Crystal record: La3LuCo4Si4 (I4mm)

This crystal was derived from LaCoSi (P4/nmm) by replacing 25% of the La by Lu in an ordered pattern.

How was it computed?
Structure relaxed by r2SCAN in a DFT program. Relaxed separately: PBEsol, the machine-learned potential PET-OMat-S and the hybrid HSE06.

Computing times, on virtual CPUs of a shared AMD EPYC server
Method | k-points | One run
r2SCAN | 6×6×6 | 1.7 min on 1 CPU
PBEsol | 6×6×6 | 52 s on 1 CPU
HSE06 | 6×6×6 | 79 s on 8 CPUs
PET-OMat-S | n/a | under 1 s on 1 CPU
One run is the wall time to compute the 12-atom cell from scratch, at fixed geometry with those k-points, plus any analysis of its bands, orbitals and charges, which differs between methods.

The properties listed below are for a state with no moment on Co. The density of states is a broadened average over interpolated bands, and can be 20% or more from the value at the Fermi level itself.

Where are the atoms?
The crystal is tetragonal (I4mm). Its primitive cell in POSCAR format:
La3LuCo4Si4
1.0
-3.8766 3.8766 0
-3.8766 -3.8766 0
3.8766 0 7.8143
Si Co Lu La
4 4 1 3
Direct
0.1763 0.1763 0.8525
0.6745 0.6745 0.8489
0.3303 0.8303 0.1606
0.8303 0.3303 0.1606
0.0024 0.0024 0.0043
0.5019 0.5019 0.0043
0.0024 0.5019 0.0043
0.5019 0.0024 0.0043
0.8843 0.8843 0.2686
0.4105 0.4105 0.321
0.5926 0.0926 0.6853
0.0926 0.5926 0.6853

What does the calculation predict?
Property | r2SCAN | PBEsol | PET-OMat-S | HSE06
Formation energy (eV/atom) | −0.649 | −0.731 | −0.674 | −0.597
Volume per atom (Å³) | 19.57 | 18.31 | 20.24 | 19.54
Bulk modulus (GPa) | n/a | 69 | 56 | n/a
Density of states within 0.4 eV of E_F (states/eV per atom) | 0.49 | 0.77 | n/a | n/a
Shear modulus (GPa) | n/a | 36 | 49 | n/a
Debye temperature from elasticity (K) | n/a | 285 | 332 | n/a

It has no band gap in r2SCAN.

What is known of its stability?
At 0 K, r2SCAN finds no imaginary vibration at the zone centre.